Computed properties of Ta3Nb2Si3C2 (Imm2)

Ta3Nb2Si3C2 was built from Ta3Nb2C5 (Immm; itself made from TaC by substitution) by replacing 60% of the C by Si in an ordered pattern.

The geometry is from PBEsol (VASP, 520 eV cutoff) under symmetry constraints. Values from the machine-learned potential PET-MAD-S 1.6 follow a separate relaxation.

Computing times, on virtual CPUs of a shared server
Method | k-points | One run
PBEsol (VASP) | 9×9×9 | 3.4 min on 4 CPUs
r2SCAN (VASP) | 9×9×9 | 4.4 min on 8 CPUs
PET-MAD-S 1.6 | n/a | under 1 s on 1 CPU
One run is the wall time to compute the 10-atom cell from scratch, at fixed geometry with those k-points, plus any analysis of its bands, orbitals and charges, which differs between methods.

A machine-learned potential finds that this structure, once disturbed, distorts and gains at least 137 meV per atom. The density of states is a broadened average over interpolated bands, and can be 20% or more from the value at the Fermi level itself. The formation energy's elemental references include diamond-cubic C.

Property | Method and value
Formation energy (eV/atom) | PBEsol gives −0.209, PET-MAD-S 1.6 gives −0.258
Volume per atom (Å³) | PBEsol gives 14.31, PET-MAD-S 1.6 gives 14.46
Density of states within 0.4 eV of E_F (states/eV per atom) | PBEsol gives 0.63

It has no band gap in PBEsol, and the states at the Fermi level are mainly Ta d and Nb d.

At 0 K, PET-MAD-S 1.6 finds it unstable, with imaginary vibration at the zone centre (down to 84i cm⁻¹).

{"space_group": "Imm2 (No. 44)", "abc_angstrom": [3.138, 4.849, 18.812], "angles": [90, 90, 90], "sites": [["Si", "2b", 0.5, 0, 0.3832], ["Si", "2b", 0, 0.5, 0.3163], ["C", "2b", 0.5, 0, 0.1869], ["Si", "2b", 0, 0.5, 0.1001], ["C", "2b", 0.5, 0, 0.0133], ["Nb", "2a", 0, 0, 0.0998], ["Nb", "2a", 0, 0, 0.9382], ["Ta", "2a", 0, 0, 0.497], ["Ta", "2a", 0, 0, 0.2618], ["Ta", "2a", 0, 0, 0.7034]]}